Crystal record: W3MoO12 (P4/mmm)

The starting structure is that of WO3 (Pm-3m), with 1/4 of the W replaced by Mo in one ordered arrangement.

Method
PBEsol: plane-wave DFT (Quantum ESPRESSO), gave the structure
SevenNet-0: machine-learned potential, relaxed for itself

Computing times, on virtual CPUs of a shared server
Method | k-points | One run
PBEsol (Quantum ESPRESSO) | 4×4×7 | 3 min on 8 CPUs
SevenNet-0 | n/a | under 1 s on 1 CPU
One run is the wall time to compute the 16-atom cell from scratch, at fixed geometry with those k-points, plus any analysis of its bands, orbitals and charges, which differs between methods.

A machine-learned potential finds that this structure, once disturbed, distorts and gains at least 14 meV per atom. Spin-orbit coupling is left out of the properties listed below, though the crystal holds W.

Structure
The crystal is tetragonal (P4/mmm). Its primitive cell in extended XYZ format, in Å:
16
Lattice="-7.6056 0 0 0 -7.6056 0 0 0 3.803" pbc="T T T"
O 0 -3.803 1.901
O 0 -5.71 0
O -1.901 -3.803 0
O 0 0 1.901
O 0 -1.896 0
O -1.896 0 0
O -3.803 -3.803 1.901
O -3.803 -5.704 0
O -5.704 -3.803 0
O -3.803 0 1.901
O -3.803 -1.901 0
O -5.71 0 0
Mo 0 0 0
W 0 -3.803 0
W -3.803 -3.803 0
W -3.803 0 0

Mo has 6 O at 1.90 Å; W has 6 O at 1.90 to 1.91 Å.

Properties
Band gap (eV): PBEsol gives 0.23
Formation energy (eV/atom): PBEsol gives −2.102
Volume per atom (Å³): PBEsol gives 13.75, SevenNet-0 gives 14.38
Bulk modulus (GPa): SevenNet-0 gives 217

The PBEsol gap is so narrow that the bands may be crossed or inverted.

Stability
At 0 K, SevenNet-0 finds it unstable, with imaginary vibration at the zone centre (down to 229i cm⁻¹).